Trigonal HfNbSiN from first principles

This crystal was modelled from HfNbCN (R3m) by replacing C by Si.

Method
Our DFT code relaxed the cell in PBEsol, with our DFT code's soft PAW datasets, plane waves to 420 eV, Gaussian smearing of 0.1 eV. A copy was also relaxed with the hybrid HSE06 (our DFT code).

Computing times, on virtual CPUs of a shared AMD EPYC server
Method | k-points | One run
PBEsol (our DFT code) | 13×13×13 | 46 s on 1 CPU
r2SCAN (our DFT code) | 13×13×13 | 74 s on 1 CPU
HSE06 (our DFT code) | 11×11×11 | 48 s on 8 CPUs
HSE12 (our DFT code) | 11×11×11 | 57 s on 8 CPUs
PBEsol+DMFT (w2dynamics) | 16×16×16 | not given
One run is the wall time to compute the 4-atom cell from scratch, at fixed geometry with those k-points, plus any analysis of its bands, orbitals and charges, which differs between methods. DMFT's k-points and times are for primitive cells, which can have fewer atoms, and one run covers its bands and all the iterations of its loop.

A machine-learned potential finds that this structure, once disturbed, distorts and gains at least 37 meV per atom. The plasma energy is the unscreened one, from the bands' slopes on the Fermi surface, which was sampled on a fine grid of its own, and not on the k-mesh. It is not the plasmon's energy, which is shifted by transitions between bands. Among metals that have been measured, Drude fits to optical data mostly come within 10% of such values for simple and noble metals. They are up to about 40% lower for transition metals and their compounds, and lower still for strongly correlated ones. The mean over directions is a root mean square. Spin-orbit coupling can matter with Hf: in tests on metals with 5d elements, it lowered the plasma energy by 5% typically and 17% at most. The product ρλ of resistivity and mean free path follows from the Fermi surface alone, which was sampled on a fine grid of its own, and not on the k-mesh. It assumes one mean free path λ for all electrons, and gives neither ρ nor λ by itself. The smaller it is, the less resistivity a thin film's or wire's surfaces add. As a guide to real films it is rough: among metals that have been measured, fits to resistivity against thickness match it for some, and are larger for most, at times tenfold. The mean over directions is a harmonic one. Spin-orbit coupling can matter with Hf: in tests on W and Pt, it raised ρλ by 10 to 25%. HSE06 tends to make a metal's bands too wide and its moments too large, so a GGA is often nearer to measurement.

Structure
The crystal is trigonal (R3m). Its primitive cell in POSCAR format:
HfNbSiN
1.0
1.6148 2.7969 0
-1.6148 2.7969 0
0 -1.8646 6.2895
Si N Nb Hf
1 1 1 1
Direct
0.2484 0.2484 0.7451
0.753 0.753 0.259
0.4807 0.4807 0.4421
0.0249 0.0249 0.0748

Properties
Formation energy (eV/atom): PBEsol gives −0.918, HSE06 gives −0.827
Volume per atom (Å³): PBEsol gives 14.20, HSE06 gives 14.36
Drude plasma energy (mean over directions), in eV: PBEsol gives 4.09
Resistivity times mean free path, ρλ (mean over directions), in 10⁻¹⁶ Ω m²: PBEsol gives 16.0

It has no band gap in PBEsol, and the states at the Fermi level are mainly Nb d, Hf d and Si p. It has none in HSE06 or HSE12 either. r2SCAN in our DFT code disagrees on the resistivity times mean free path, ρλ (mean over directions), giving 33.1 × 10⁻¹⁶ Ω m². GAM in the program VASP disagrees on the formation energy, giving −0.481 eV/atom. Dynamical mean-field theory (PBEsol+DMFT in w2dynamics; U = 3.1 eV and J = 0.48 eV on Nb d; a static U of 6 eV on N p) describes the paramagnet at 600 K. Such results depend on U and J, and some true Mott insulators stay metals. The paramagnet is a Fermi liquid. It has a mass enhancement of 1.1 and no large unscreened d moment.

Stability
At 0 K, PBEsol finds no imaginary vibration at the zone centre, though the machine-learned potential MACE-MPA-0 finds it unstable, with imaginary vibration in a supercell of 16 atoms (down to 75i cm⁻¹).